Relaxed structures: InNbO4

In InNbO4, one In atom in 4 was replaced by Cr or Ni. All runs used one cell of 24 atoms, in which the atoms and the lattice relaxed.

Cr substituting for In in InNbO4 (P2/c), 1 in 4, spin-polarized, relaxed in HSE06:
24
Lattice="-4.6871 0 -5.1216 4.8596 0 -5.0953 -4.7734 -5.7282 -0.0132" pbc="T T T"
Nb -2.236 -3.884 -8.946
In 0.162 -1.011 -8.868
O -5.748 -4.976 -8.078
O -1.241 -2.298 -7.986
O -3.326 -3.534 -7.293
O 1.254 -0.622 -7.065
Cr -4.666 -4.818 -6.399
Nb -2.321 -1.867 -6.392
O -1.039 -0.622 -5.706
O 3.722 -0.69 -5.552
O -6.005 -3.534 -5.504
O -1.242 -3.429 -5.403
O 1.456 -2.298 -4.785
O -3.31 -2.233 -4.771
O -3.583 -4.976 -4.719
O -8.322 -5.06 -4.629
In 0.053 -1.011 -3.903
Nb -2.322 -3.895 -3.838
O -5.869 -5.06 -3.073
O -1.334 -2.233 -2.905
O -3.402 -3.429 -2.273
O 1.181 -0.69 -2.097
In -4.752 -4.703 -1.29
Nb -2.323 -1.867 -1.283

Cr substituting for In in InNbO4 (P2/c), 1 in 4, spin-polarized, relaxed in PBEsol:
24
Lattice="-4.6875 0 -5.1313 4.846 0 -5.0921 -4.7668 -5.7296 -0.0196" pbc="T T T"
Nb -2.245 -3.881 -8.955
In 0.152 -1.005 -8.861
O -5.742 -4.971 -8.067
O -1.243 -2.311 -7.994
O -3.341 -3.542 -7.291
O 1.245 -0.603 -7.053
Cr -4.668 -4.818 -6.409
Nb -2.329 -1.874 -6.397
O -1.046 -0.603 -5.727
O -5.994 -3.542 -5.527
O 3.706 -0.682 -5.535
O -1.238 -3.418 -5.411
O -3.594 -4.971 -4.751
O 1.442 -2.311 -4.785
O -3.316 -2.24 -4.769
O -8.315 -5.076 -4.646
In 0.047 -1.005 -3.918
Nb -2.324 -3.899 -3.844
O -5.867 -5.076 -3.081
O -1.332 -2.24 -2.919
O -3.41 -3.418 -2.277
O 1.18 -0.682 -2.113
In -4.747 -4.714 -1.297
Nb -2.319 -1.874 -1.291

Cr substituting for In in InNbO4 (P2/c), 1 in 4, spin-polarized, relaxed in r2SCAN:
24
Lattice="-4.704 0 -5.1412 4.8643 0 -5.1031 -4.7841 -5.7394 -0.0191" pbc="T T T"
Nb -2.252 -3.898 -8.973
In 0.151 -1.012 -8.889
O -5.767 -4.993 -8.099
O -1.248 -2.308 -8.008
O -3.352 -3.541 -7.315
O 1.249 -0.613 -7.086
Cr -4.684 -4.822 -6.422
Nb -2.336 -1.864 -6.411
O -1.049 -0.613 -5.72
O 3.722 -0.678 -5.553
O -6.016 -3.541 -5.529
O -1.245 -3.43 -5.419
O 1.449 -2.308 -4.797
O -3.331 -2.242 -4.786
O -8.345 -5.083 -4.657
O -3.601 -4.993 -4.744
Nb -2.332 -3.911 -3.851
In 0.05 -1.012 -3.916
O -5.887 -5.083 -3.083
O -1.333 -2.242 -2.916
O -3.419 -3.43 -2.283
O 1.182 -0.678 -2.111
In -4.764 -4.713 -1.3
Nb -2.328 -1.864 -1.292

Ni substituting for In in InNbO4 (P2/c), 1 in 4, spin-polarized, relaxed in HSE06:
24
Lattice="-4.7084 0 -5.1444 4.8293 0 -5.0699 -4.7689 -5.741 -0.0372" pbc="T T T"
Nb -2.279 -3.904 -8.956
In 0.091 -0.998 -8.859
O -5.793 -4.99 -8.136
O -1.304 -2.318 -7.994
O -3.387 -3.577 -7.288
O 1.209 -0.639 -7.072
Ni -4.693 -4.722 -6.421
Nb -2.327 -1.845 -6.371
O -1.058 -0.639 -5.696
O -5.999 -3.577 -5.555
O 3.691 -0.709 -5.539
O -1.276 -3.438 -5.432
O 1.455 -2.318 -4.774
O -3.341 -2.231 -4.776
O -8.326 -5.071 -4.676
O -3.594 -4.99 -4.706
In 0.06 -0.998 -3.909
Nb -2.339 -3.904 -3.849
O -5.889 -5.071 -3.097
O -1.337 -2.231 -2.922
O -3.402 -3.438 -2.266
O 1.168 -0.709 -2.084
In -4.754 -4.729 -1.314
Nb -2.351 -1.845 -1.327

Ni substituting for In in InNbO4 (P2/c), 1 in 4, spin-polarized, relaxed in PBEsol (doubtful):
24
Lattice="-4.6615 0 -5.0768 4.8699 0 -5.0844 -4.7657 -5.7335 0.0038" pbc="T T T"
Nb -2.201 -3.894 -8.889
In 0.205 -1.011 -8.783
O -5.667 -4.946 -7.926
O -1.198 -2.321 -7.931
O -3.294 -3.529 -7.241
O 1.296 -0.621 -7.013
Nb -2.315 -1.878 -6.359
Ni -4.635 -4.826 -6.347
O -1.035 -0.621 -5.688
O -5.977 -3.529 -5.453
O 3.728 -0.66 -5.486
O -1.209 -3.423 -5.356
O -3.604 -4.946 -4.768
O 1.458 -2.321 -4.77
O -3.29 -2.252 -4.72
O -8.29 -5.096 -4.579
In 0.056 -1.011 -3.918
Nb -2.305 -3.9 -3.809
O -5.851 -5.096 -3.031
O -1.32 -2.252 -2.897
O -3.401 -3.423 -2.261
O 1.194 -0.66 -2.138
In -4.74 -4.708 -1.266
Nb -2.294 -1.878 -1.258

Ni substituting for In in InNbO4 (P2/c), 1 in 4, spin-polarized, relaxed in r2SCAN:
24
Lattice="-4.7257 0 -5.1673 4.8343 0 -5.0808 -4.78 -5.7585 -0.0433" pbc="T T T"
Nb -2.295 -3.914 -8.989
In 0.081 -0.996 -8.887
O -5.817 -5.015 -8.171
O -1.307 -2.329 -8.024
O -3.411 -3.583 -7.319
O 1.205 -0.631 -7.099
Ni -4.712 -4.74 -6.448
Nb -2.339 -1.844 -6.391
O -1.07 -0.631 -5.711
O -6.013 -3.583 -5.578
O -1.282 -3.447 -5.458
O 3.692 -0.705 -5.545
O 1.442 -2.329 -4.786
O -3.364 -2.241 -4.795
O -8.346 -5.097 -4.712
O -3.608 -5.015 -4.725
Nb -2.349 -3.923 -3.865
In 0.055 -0.996 -3.924
O -5.912 -5.097 -3.104
O -1.334 -2.241 -2.935
O -3.417 -3.447 -2.271
O 1.17 -0.705 -2.098
In -4.766 -4.748 -1.324
Nb -2.36 -1.844 -1.338
